Relaxed structures: HfTi4N5

A uniaxial stress strained HfTi4N5 along [100]. Positive strain is tensile. Indices refer to the conventional cell of the ordered crystal (I4/m). On the cubic axes of the simpler crystal in which Ti and Hf aren't told apart, [100] is of the type <310>. The atoms and the rest of the lattice relaxed, so that the only stress is the imposed one.

HfTi4N5 (I4/m), -0.8% uniaxial strain along [100], relaxed in PBE (VASP):
{"group": "C2/m", "cell": {"a": 9.617, "b": 4.334, "c": 6.771, "beta": 134.67}, "sites": [["Hf", "2a", 0, 0, 0], ["N", "2b", 0, 0.5, 0], ["N", "4i", 0.1014, 0, 0.4059], ["N", "4i", 0.1961, 0.5, 0.7972], ["Ti", "4i", 0.0965, 0.5, 0.4], ["Ti", "4i", 0.1973, 0, 0.7943]]}

HfTi4N5 (I4/m), -1.6% uniaxial strain along [100], relaxed in PBE (VASP):
{"group": "C2/m", "cell": {"a": 9.58, "b": 4.339, "c": 6.716, "beta": 134.33}, "sites": [["Hf", "2a", 0, 0, 0], ["N", "2b", 0, 0.5, 0], ["N", "4i", 0.1015, 0, 0.4065], ["N", "4i", 0.1962, 0.5, 0.7973], ["Ti", "4i", 0.0965, 0.5, 0.4001], ["Ti", "4i", 0.1979, 0, 0.7951]]}

HfTi4N5 (I4/m), -2.4% uniaxial strain along [100], relaxed in PBE (VASP):
{"group": "C2/m", "cell": {"a": 9.542, "b": 4.344, "c": 6.662, "beta": 133.96}, "sites": [["Hf", "2a", 0, 0, 0], ["N", "2b", 0, 0.5, 0], ["N", "4i", 0.1016, 0, 0.407], ["N", "4i", 0.1964, 0.5, 0.7974], ["Ti", "4i", 0.0965, 0.5, 0.4002], ["Ti", "4i", 0.1985, 0, 0.7959]]}

HfTi4N5 (I4/m), -2.4% uniaxial strain along [100], other dimensions held, relaxed in PBE (VASP):
{"group": "C2/m", "cell": {"a": 9.537, "b": 4.329, "c": 6.662, "beta": 134.3}, "sites": [["Hf", "2a", 0, 0, 0], ["N", "2b", 0, 0.5, 0], ["N", "4i", 0.1018, 0, 0.7962], ["N", "4i", 0.1961, 0.5, 0.595], ["Ti", "4i", 0.0966, 0.5, 0.7932], ["Ti", "4i", 0.1983, 0, 0.6004]]}
